Relaxed structures: Mo2VReTe8

One point defect at a time was put into Mo2VReTe8: Te vacancy (site 2 of 4); Te vacancy (site 3 of 4); Te vacancy (site 4 of 4). The perfect cell has 24 atoms. Its lattice was held, and the atoms relaxed.

Mo2VReTe8 (Imm2), relaxed in rVV10:
{"group": "Imm2", "cell": {"a": 3.588, "b": 28.283, "c": 6.226}, "sites": [["Mo", "4d", 0, 0.2499, 0.3331], ["Re", "2a", 0, 0, 0.6627], ["Te", "4d", 0, 0.0631, 0.3314], ["Te", "4d", 0, 0.1854, 0.6666], ["Te", "4d", 0, 0.3146, 0.666], ["Te", "4d", 0, 0.4377, 0.3369], ["V", "2b", 0, 0.5, 0.6693]]}

A neutral Te vacancy (site 2 of 4) in Mo2VReTe8 (Imm2), 24-atom cell, spin-polarized, relaxed in r2SCAN+rVV10 (doubtful: the cell, or its vacuum, may be too small for this result):
23
Lattice="-7.0582 0 0 -3.5291 0 6.127 1.7646 14.1096 3.0635" pbc="T T T"
Te -1.598 1.966 0.947
Te -5.224 0.077 1.026
Te -0.029 5.351 2.049
V -2.891 0.077 2.12
Te -3.567 5.324 2.051
Te -3.57 8.937 2.063
Te -0.029 8.918 2.06
V -7.397 0.077 2.481
Te 0.167 12.299 4.011
Te -3.649 1.714 4.093
Te -7.006 2.14 4.087
Mo -7.101 7.127 4.104
Mo -3.555 7.125 4.091
Re -8.607 0.077 4.53
Re -5.666 0.077 5.12
Te -5.323 5.346 5.123
Te -1.805 5.327 5.126
Te -5.323 8.914 5.112
Te -1.802 8.94 5.115
Mo -8.848 7.139 7.154
Mo -5.336 7.137 7.167
Te -5.242 12.124 7.15
Te -1.885 12.55 7.157

A neutral Te vacancy (site 2 of 4) in Mo2VReTe8 (Imm2), 24-atom cell, spin-polarized, relaxed in rVV10 (doubtful: the cell, or its vacuum, may be too small for this result):
23
Lattice="-7.1767 0 0 -3.5883 0 6.2264 1.7942 14.1417 3.1132" pbc="T T T"
Te -1.619 2 0.968
Te -5.305 0.077 1.062
V -2.914 0.078 2.141
Te -3.625 5.307 2.083
Te -0.027 5.34 2.079
Te -3.631 8.985 2.095
Te -0.026 8.959 2.092
V -7.524 0.078 2.541
Te -3.716 1.742 4.141
Te 0.176 12.297 4.081
Te -7.135 2.187 4.168
Mo -7.221 7.142 4.171
Mo -3.61 7.142 4.154
Re -8.758 0.078 4.597
Re -5.781 0.078 5.201
Te -5.409 5.337 5.205
Te -1.836 5.312 5.208
Te -5.41 8.957 5.192
Te -1.831 8.989 5.196
Mo -8.993 7.155 7.267
Mo -5.427 7.154 7.284
Te -5.341 12.11 7.281
Te -1.922 12.555 7.254

A neutral Te vacancy (site 3 of 4) in Mo2VReTe8 (Imm2), 24-atom cell, relaxed in r2SCAN+rVV10:
23
Lattice="-7.0582 0 0 -3.5291 0 6.127 1.7646 14.1096 3.0635" pbc="T T T"
Te -5.294 1.743 1.031
Te -1.764 1.737 1.028
Te -3.529 5.221 2.049
Te 0 5.305 2.007
Te 0 8.857 2.048
Mo -3.529 7.065 3.995
Te -7.055 1.715 4.062
Te -3.532 1.713 4.063
Mo -7.058 7.073 4.087
Te -3.529 12.337 4.085
Te 0 12.336 4.094
Te -5.259 5.305 5.129
Te -1.799 5.304 5.128
Te -5.297 8.856 5.109
Te -1.761 8.856 5.109
V -5.292 14.092 5.089
V -1.767 14.092 5.089
Te -5.299 12.366 7.129
Te -1.759 12.367 7.129
Mo -8.742 7.061 7.197
Mo -5.374 7.062 7.197
Re -7.058 14.102 8.193
Re -3.53 14.09 8.193

A neutral Te vacancy (site 3 of 4) in Mo2VReTe8 (Imm2), 24-atom cell, relaxed in rVV10:
23
Lattice="-7.1767 0 0 -3.5883 0 6.2264 1.7942 14.1417 3.1132" pbc="T T T"
Te -1.793 1.762 1.048
Te -5.383 1.769 1.052
Te -0.001 5.3 2.041
Te -3.588 5.202 2.081
Te 0 8.906 2.079
Mo -3.588 7.088 4.05
Te -7.173 1.747 4.127
Te -3.592 1.745 4.128
Mo -7.177 7.097 4.153
Te -3.588 12.338 4.154
Te 0 12.338 4.164
Te -5.349 5.299 5.21
Te -1.827 5.298 5.209
Te -5.385 8.905 5.192
Te -1.792 8.905 5.193
V -5.38 14.121 5.173
V -1.796 14.122 5.172
Te -5.389 12.361 7.244
Te -1.788 12.362 7.244
Mo -8.881 7.083 7.318
Mo -5.473 7.084 7.318
Re -7.176 14.134 8.325
Re -3.589 14.119 8.324

A neutral Te vacancy (site 4 of 4) in Mo2VReTe8 (Imm2), 24-atom cell, spin-polarized, relaxed in r2SCAN+rVV10 (doubtful: the cell, or its vacuum, may be too small for this result):
23
Lattice="-7.0582 0 0 -3.5291 0 6.127 1.7646 14.1096 3.0635" pbc="T T T"
Te -5.3 2.09 1.065
Te -1.758 2.088 1.066
V -3.531 0.076 1.511
V -7.053 0.076 1.713
Te -0.004 5.338 2.047
Te -3.534 8.931 2.031
Te 0.004 8.925 2.032
Te -3.526 5.342 2.058
Te -7.059 1.802 3.93
Mo -7.06 7.135 4.082
Mo -3.528 7.149 4.084
Te -3.535 12.172 4.129
Te 0.007 12.175 4.13
Te -3.529 0.076 4.159
Te -5.289 5.337 5.096
Te -1.77 5.332 5.094
Te -5.298 8.925 5.111
Te -1.761 8.92 5.122
Re -8.356 0.076 5.579
Re -5.76 0.076 5.579
Te -5.294 12.461 6.994
Mo -8.822 7.114 7.147
Mo -5.296 7.128 7.145

A neutral Te vacancy (site 4 of 4) in Mo2VReTe8 (Imm2), 24-atom cell, spin-polarized, relaxed in rVV10 (doubtful: the cell, or its vacuum, may be too small for this result):
23
Lattice="-7.1767 0 0 -3.5883 0 6.2264 1.7942 14.1417 3.1132" pbc="T T T"
Te -5.403 2.12 1.093
Te -1.773 2.119 1.092
V -3.589 0.076 1.533
V -7.174 0.076 1.701
Te -3.585 5.329 2.092
Te -0.004 5.329 2.083
Te -3.593 8.979 2.064
Te 0.004 8.973 2.065
Te -7.177 1.791 3.984
Mo -7.179 7.152 4.149
Te -3.588 0.076 4.215
Mo -3.586 7.165 4.15
Te -3.609 12.175 4.206
Te 0.021 12.176 4.206
Te -5.379 5.322 5.178
Te -1.799 5.316 5.177
Te -5.386 8.967 5.196
Te -1.791 8.966 5.206
Re -8.505 0.077 5.683
Re -5.848 0.077 5.683
Te -5.383 12.503 7.098
Mo -8.969 7.13 7.263
Mo -5.385 7.143 7.262
